TiNbCB (P3m1)

This crystal was built from TiNbCN (P3m1; itself made from NbN by substitution) by replacing N by B.

The DFT code relaxed the cell in PBEsol, with the DFT code's soft PAW datasets, plane waves to 420 eV, Gaussian smearing of 0.1 eV. A copy was also relaxed with the machine-learned potential MACE-MPA-0.

Computing times, on virtual CPUs of a shared Intel Xeon (Granite Rapids) server
Method | k-points | One run
PBEsol | 15×15×7 | 35 s on 1 CPU
r2SCAN | 15×15×7 | 26 s on 1 CPU
MACE-MPA-0 | n/a | under 1 s on 1 CPU
One run is the wall time to compute the 4-atom cell from scratch, at fixed geometry with those k-points, plus any analysis of its bands, orbitals and charges, which differs between methods.

A machine-learned potential finds that this structure, once disturbed, distorts and gains at least 694 meV per atom. PBEsol: This metal's shear constants change too much with the k-mesh or smearing to give. The formation energy's elemental references include diamond-cubic C. The plasma energy is the unscreened one, from the bands' slopes on the Fermi surface, which was sampled on a fine grid of its own, and not on the k-mesh. It is not the plasmon's energy, which is shifted by transitions between bands. Among metals that have been measured, Drude fits to optical data mostly come within 10% of such values for simple and noble metals. They are up to about 40% lower for transition metals and their compounds, and lower still for strongly correlated ones. The mean over directions is a root mean square. The product ρλ of resistivity and mean free path follows from the Fermi surface alone, which was sampled on a fine grid of its own, and not on the k-mesh. It assumes one mean free path λ for all electrons, and gives neither ρ nor λ by itself. The smaller it is, the less resistivity a thin film's or wire's surfaces add. As a guide to real films it is rough: among metals that have been measured, fits to resistivity against thickness match it for some, and are larger for most, at times tenfold. The mean over directions is a harmonic one.

The crystal is trigonal (P3m1). Its primitive cell in fractional coordinates:
a, b, c = 2.963, 2.963, 6.119 Å; α, β, γ = 90°, 90°, 120°
C 0.3333 0.6667 0.9949
B 0.3333 0.6667 0.5045
Ti 0.6667 0.3333 0.7764
Nb 0.6667 0.3333 0.2242

Property | Method and value
Formation energy (eV/atom) | PBEsol gives −0.041, MACE-MPA-0 gives −0.143
Volume per atom (Å³) | PBEsol gives 11.63, MACE-MPA-0 gives 11.89
Drude plasma energy (mean over directions), in eV | PBEsol gives 3.56
Resistivity times mean free path, ρλ (mean over directions), in 10⁻¹⁶ Ω m² | PBEsol gives 10.5

It has no band gap in PBEsol, and the states at the Fermi level are mainly Ti d and Nb d.

At 0 K, MACE-MPA-0 finds no imaginary vibration in a supercell of 16 atoms.